Relaxed structures: ZnGeN2

Hydrostatic pressure was applied to ZnGeN2. The atoms and the lattice relaxed at each pressure.

ZnGeN2 (Ima2), unstable to distortion according to a learned potential, relaxed in r2SCAN (VASP):
{"group": "Ima2", "cell": {"a": 5.525, "b": 7.408, "c": 5.264}, "sites": [["Ge", "4b", 0.25, 0.6326, 0.2464], ["N", "4a", 0, 0, 0.5937], ["N", "4b", 0.25, 0.6429, 0.59], ["Zn", "4b", 0.25, 0.06, 0.3199]]}

ZnGeN2 (Ima2), at 5 GPa, relaxed in r2SCAN (VASP):
{"group": "Ima2", "cell": {"a": 5.48, "b": 7.083, "c": 5.214}, "sites": [["Ge", "4b", 0.25, 0.6333, 0.2523], ["N", "4a", 0, 0, 0.9094], ["N", "4b", 0.25, 0.6338, 0.9079], ["Zn", "4b", 0.25, 0.0785, 0.1804]]}

ZnGeN2 (Ima2), at 5 GPa, relaxed in PBEsol (Quantum ESPRESSO):
{"group": "Ima2", "cell": {"a": 5.464, "b": 7.017, "c": 5.207}, "sites": [["Ge", "4b", 0.25, 0.6338, 0.2514], ["N", "4a", 0, 0, 0.9119], ["N", "4b", 0.25, 0.6308, 0.9064], ["Zn", "4b", 0.25, 0.0829, 0.1804]]}

ZnGeN2 (Ima2), at 10 GPa, relaxed in r2SCAN (VASP):
{"group": "Ima2", "cell": {"a": 5.467, "b": 6.743, "c": 5.179}, "sites": [["Ge", "4b", 0.25, 0.1343, 0.251], ["N", "4a", 0, 0, 0.4124], ["N", "4b", 0.25, 0.1234, 0.9072], ["Zn", "4b", 0.25, 0.5972, 0.1795]]}

ZnGeN2 (Ima2), at 10 GPa, relaxed in PBEsol (Quantum ESPRESSO):
{"group": "Ima2", "cell": {"a": 5.472, "b": 6.582, "c": 5.169}, "sites": [["Ge", "4b", 0.25, 0.635, 0.2497], ["N", "4a", 0, 0, 0.9159], ["N", "4b", 0.25, 0.6166, 0.9058], ["Zn", "4b", 0.25, 0.1081, 0.1787]]}

ZnGeN2 (Ima2), at 15 GPa, relaxed in r2SCAN (VASP):
{"group": "Ima2", "cell": {"a": 5.499, "b": 6.33, "c": 5.157}, "sites": [["Ge", "4b", 0.25, 0.1365, 0.2502], ["N", "4a", 0, 0, 0.4153], ["N", "4b", 0.25, 0.1082, 0.9085], ["Zn", "4b", 0.25, 0.6211, 0.1759]]}

ZnGeN2 (Ima2), at 15 GPa, relaxed in PBEsol (Quantum ESPRESSO):
{"group": "Ima2", "cell": {"a": 5.51, "b": 6.143, "c": 5.15}, "sites": [["Ge", "4b", 0.25, 0.1385, 0.2492], ["N", "4a", 0, 0, 0.4189], ["N", "4b", 0.25, 0.0985, 0.9084], ["Zn", "4b", 0.25, 0.6347, 0.1735]]}

ZnGeN2 (Ima2), at 20 GPa, relaxed in r2SCAN (VASP):
{"group": "Ima2", "cell": {"a": 5.683, "b": 5.423, "c": 5.184}, "sites": [["Ge", "4b", 0.25, 0.159, 0.2608], ["N", "4a", 0, 0, 0.421], ["N", "4b", 0.25, 0.0492, 0.9311], ["Zn", "4b", 0.25, 0.6847, 0.1371]]}

ZnGeN2 (Ima2), at 20 GPa, relaxed in PBEsol (Quantum ESPRESSO):
{"group": "Ima2", "cell": {"a": 5.641, "b": 5.387, "c": 5.183}, "sites": [["Ge", "4b", 0.25, 0.6622, 0.2602], ["N", "4a", 0, 0, 0.9249], ["N", "4b", 0.25, 0.5437, 0.932], ["Zn", "4b", 0.25, 0.189, 0.1328]]}
